Relaxed structures: Nb2RuNi

In Nb2RuNi, every Ni atom was replaced by Co, Cu or Ag. Each began in the structure of Nb2RuNi, and the atoms and the lattice relaxed within its symmetry.

Nb2RuNi (P4/mmm), relaxed in LDA (VASP):
{"group": "P4/mmm", "cell": {"a": 3.957, "c": 3.693}, "sites": [["Nb", "2e", 0, 0.5, 0.5], ["Ni", "1a", 0, 0, 0], ["Ru", "1c", 0.5, 0.5, 0]]}

Nb2RuNi (P4/mmm), relaxed in MS-PBEl (VASP):
{"group": "P4/mmm", "cell": {"a": 3.997, "c": 3.711}, "sites": [["Nb", "2e", 0, 0.5, 0.5], ["Ni", "1a", 0, 0, 0], ["Ru", "1c", 0.5, 0.5, 0]]}

Nb2RuNi (P4/mmm), relaxed in HISS (our DFT code):
{"group": "P4/mmm", "cell": {"a": 4.021, "c": 3.618}, "sites": [["Nb", "2e", 0, 0.5, 0.5], ["Ni", "1a", 0, 0, 0], ["Ru", "1c", 0.5, 0.5, 0]]}

Nb2RuCo (P4/mmm), unstable to distortion according to a learned potential, relaxed in r2SCAN (our DFT code):
{"group": "P4/mmm", "cell": {"a": 4.106, "c": 3.528}, "sites": [["Co", "1a", 0, 0, 0], ["Nb", "2e", 0, 0.5, 0.5], ["Ru", "1c", 0.5, 0.5, 0]]}

Nb2RuCo (P4/mmm), unstable to distortion according to a learned potential, relaxed in PBEsol (our DFT code):
{"group": "P4/mmm", "cell": {"a": 4.073, "c": 3.518}, "sites": [["Co", "1a", 0, 0, 0], ["Nb", "2e", 0, 0.5, 0.5], ["Ru", "1c", 0.5, 0.5, 0]]}

Nb2RuCo (P4/mmm), unstable to distortion according to a learned potential, relaxed in MS-PBEl (VASP):
{"group": "P4/mmm", "cell": {"a": 4.09, "c": 3.542}, "sites": [["Co", "1a", 0, 0, 0], ["Nb", "2e", 0, 0.5, 0.5], ["Ru", "1c", 0.5, 0.5, 0]]}

Nb2RuCo (P4/mmm), unstable to distortion according to a learned potential, relaxed in r2SCAN+rVV10 (our DFT code):
{"group": "P4/mmm", "cell": {"a": 4.095, "c": 3.52}, "sites": [["Co", "1a", 0, 0, 0], ["Nb", "2e", 0, 0.5, 0.5], ["Ru", "1c", 0.5, 0.5, 0]]}

Nb2RuCo (P4/mmm), unstable to distortion according to a learned potential, relaxed in HISS (our DFT code):
{"group": "P4/mmm", "cell": {"a": 4.127, "c": 3.451}, "sites": [["Co", "1a", 0, 0, 0], ["Nb", "2e", 0, 0.5, 0.5], ["Ru", "1c", 0.5, 0.5, 0]]}

Nb2RuCo (P4/mmm), unstable to distortion according to a learned potential, relaxed in HSE06 (our DFT code):
{"group": "P4/mmm", "cell": {"a": 4.097, "c": 3.497}, "sites": [["Co", "1a", 0, 0, 0], ["Nb", "2e", 0, 0.5, 0.5], ["Ru", "1c", 0.5, 0.5, 0]]}

Nb2RuCu (P4/mmm), relaxed in r2SCAN (our DFT code):
{"group": "P4/mmm", "cell": {"a": 3.987, "c": 3.813}, "sites": [["Cu", "1a", 0, 0, 0], ["Nb", "2e", 0, 0.5, 0.5], ["Ru", "1c", 0.5, 0.5, 0]]}

Nb2RuCu (P4/mmm), relaxed in PBEsol (our DFT code):
{"group": "P4/mmm", "cell": {"a": 3.953, "c": 3.803}, "sites": [["Cu", "1a", 0, 0, 0], ["Nb", "2e", 0, 0.5, 0.5], ["Ru", "1c", 0.5, 0.5, 0]]}

Nb2RuCu (P4/mmm), relaxed in MS-PBEl (VASP):
{"group": "P4/mmm", "cell": {"a": 3.979, "c": 3.806}, "sites": [["Cu", "1a", 0, 0, 0], ["Nb", "2e", 0, 0.5, 0.5], ["Ru", "1c", 0.5, 0.5, 0]]}

Nb2RuCu (P4/mmm), relaxed in r2SCAN+rVV10 (our DFT code):
{"group": "P4/mmm", "cell": {"a": 3.974, "c": 3.805}, "sites": [["Cu", "1a", 0, 0, 0], ["Nb", "2e", 0, 0.5, 0.5], ["Ru", "1c", 0.5, 0.5, 0]]}

Nb2RuCu (P4/mmm), relaxed in HISS (our DFT code):
{"group": "P4/mmm", "cell": {"a": 4.006, "c": 3.735}, "sites": [["Cu", "1a", 0, 0, 0], ["Nb", "2e", 0, 0.5, 0.5], ["Ru", "1c", 0.5, 0.5, 0]]}

Nb2RuCu (P4/mmm), relaxed in HSE06 (our DFT code):
{"group": "P4/mmm", "cell": {"a": 3.981, "c": 3.795}, "sites": [["Cu", "1a", 0, 0, 0], ["Nb", "2e", 0, 0.5, 0.5], ["Ru", "1c", 0.5, 0.5, 0]]}

Nb2RuAg (P4/mmm), relaxed in r2SCAN (our DFT code):
{"group": "P4/mmm", "cell": {"a": 4.036, "c": 4.005}, "sites": [["Ag", "1a", 0, 0, 0], ["Nb", "2e", 0, 0.5, 0.5], ["Ru", "1c", 0.5, 0.5, 0]]}

Nb2RuAg (P4/mmm), relaxed in PBEsol (our DFT code):
{"group": "P4/mmm", "cell": {"a": 4.003, "c": 3.981}, "sites": [["Ag", "1a", 0, 0, 0], ["Nb", "2e", 0, 0.5, 0.5], ["Ru", "1c", 0.5, 0.5, 0]]}

Nb2RuAg (P4/mmm), relaxed in LDA (VASP):
{"group": "P4/mmm", "cell": {"a": 3.986, "c": 3.968}, "sites": [["Ag", "1a", 0, 0, 0], ["Nb", "2e", 0, 0.5, 0.5], ["Ru", "1c", 0.5, 0.5, 0]]}

Nb2RuAg (P4/mmm), relaxed in MS-PBEl (VASP):
{"group": "P4/mmm", "cell": {"a": 4.028, "c": 3.994}, "sites": [["Ag", "1a", 0, 0, 0], ["Nb", "2e", 0, 0.5, 0.5], ["Ru", "1c", 0.5, 0.5, 0]]}

Nb2RuAg (P4/mmm), relaxed in r2SCAN+rVV10 (our DFT code):
{"group": "P4/mmm", "cell": {"a": 4.023, "c": 3.993}, "sites": [["Ag", "1a", 0, 0, 0], ["Nb", "2e", 0, 0.5, 0.5], ["Ru", "1c", 0.5, 0.5, 0]]}

Nb2RuAg (P4/mmm), relaxed in HISS (our DFT code):
{"group": "P4/mmm", "cell": {"a": 4.018, "c": 3.979}, "sites": [["Ag", "1a", 0, 0, 0], ["Nb", "2e", 0, 0.5, 0.5], ["Ru", "1c", 0.5, 0.5, 0]]}

Nb2RuAg (P4/mmm), relaxed in HSE06 (our DFT code):
{"group": "P4/mmm", "cell": {"a": 4.017, "c": 3.996}, "sites": [["Ag", "1a", 0, 0, 0], ["Nb", "2e", 0, 0.5, 0.5], ["Ru", "1c", 0.5, 0.5, 0]]}

Nb2RuAg (P4/mmm), held on the lattice of Nb2RuNi, relaxed in r2SCAN (our DFT code):
{"group": "P4/mmm", "cell": {"a": 4.006, "c": 3.709}, "sites": [["Ag", "1a", 0, 0, 0], ["Nb", "2e", 0, 0.5, 0.5], ["Ru", "1c", 0.5, 0.5, 0]]}

Nb2RuAg (P4/mmm), held on the lattice of Nb2RuNi, relaxed in PBEsol (our DFT code):
{"group": "P4/mmm", "cell": {"a": 3.97, "c": 3.705}, "sites": [["Ag", "1a", 0, 0, 0], ["Nb", "2e", 0, 0.5, 0.5], ["Ru", "1c", 0.5, 0.5, 0]]}

Nb2RuAg (P4/mmm), held on the lattice of Nb2RuNi, relaxed in MS-PBEl (VASP):
{"group": "P4/mmm", "cell": {"a": 3.997, "c": 3.711}, "sites": [["Ag", "1a", 0, 0, 0], ["Nb", "2e", 0, 0.5, 0.5], ["Ru", "1c", 0.5, 0.5, 0]]}

Nb2RuAg (P4/mmm), held on the lattice of Nb2RuNi, relaxed in r2SCAN+rVV10 (our DFT code):
{"group": "P4/mmm", "cell": {"a": 3.994, "c": 3.701}, "sites": [["Ag", "1a", 0, 0, 0], ["Nb", "2e", 0, 0.5, 0.5], ["Ru", "1c", 0.5, 0.5, 0]]}

Nb2RuAg (P4/mmm), held on the lattice of Nb2RuNi, relaxed in HISS (our DFT code):
{"group": "P4/mmm", "cell": {"a": 4.021, "c": 3.618}, "sites": [["Ag", "1a", 0, 0, 0], ["Nb", "2e", 0, 0.5, 0.5], ["Ru", "1c", 0.5, 0.5, 0]]}

Nb2RuAg (P4/mmm), held on the lattice of Nb2RuNi, relaxed in HSE06 (our DFT code):
{"group": "P4/mmm", "cell": {"a": 4.005, "c": 3.664}, "sites": [["Ag", "1a", 0, 0, 0], ["Nb", "2e", 0, 0.5, 0.5], ["Ru", "1c", 0.5, 0.5, 0]]}
